Ga2AlP2As (Cm)

The starting structure is that of GaP (F-43m), with 1/3 of the P replaced by As and 1/3 of the Ga replaced by Al in one ordered arrangement.

Structure relaxed by PBEsol in the program VASP. Also run on that structure: the hybrid PBE0@PBE (GPAW) and PBE (GPAW). Relaxed separately: the machine-learned potential SevenNet-0.

Computing times, on virtual CPUs of a shared server
Method | k-points | One run
PBEsol (VASP) | 7×5×7 | not given
PBE (GPAW) | 7×5×7 | 80 s on 2 CPUs
PBE0@PBE (GPAW) | 4×3×4 | 83 s on 2 CPUs
SevenNet-0 | n/a | under 1 s on 1 CPU
One run is the wall time to compute the 6-atom cell from scratch, at fixed geometry with those k-points, plus any analysis of its bands, orbitals and charges, which differs between methods.

The formation energy's elemental references include orthorhombic P.

Property | Method and value
Band gap (eV) | PBEsol gives 1.35, PBE0@PBE gives 2.77, PBE gives 1.49
Formation energy (eV/atom) | PBEsol gives −0.420, SevenNet-0 gives −0.478
Volume per atom (Å³) | PBEsol gives 21.03, SevenNet-0 gives 21.70
Bulk modulus (GPa) | PBEsol gives 80, SevenNet-0 gives 75
Harmonic-mean hole mass (m_e) | PBEsol gives 0.22, PBE gives 0.22
Shear modulus (GPa) | PBEsol gives 47, SevenNet-0 gives 32
Highest TO phonon at Γ (cm⁻¹) | PBEsol gives 430, SevenNet-0 gives 387

In PBEsol the gap is indirect; the valence edge is mainly As p and P p.

At 0 K, PBEsol finds no imaginary vibration at the zone centre.

Monoclinic, Cm (No. 8), with a = 12.944 Å, b = 3.905 Å, c = 5.518 Å, β = 115.2°
Al 2a (0.3379, 0, 0.344)
P 2a (0.4995, 0, 0.248), 2a (0.8341, 0, 0.585)
Ga 2a (0.9957, 0, 0.001), 2a (0.6662, 0, 0.654)
As 2a (0.1666, 0, 0.917)

Al has 1 As at 2.45 and 3 P at 2.37 Å.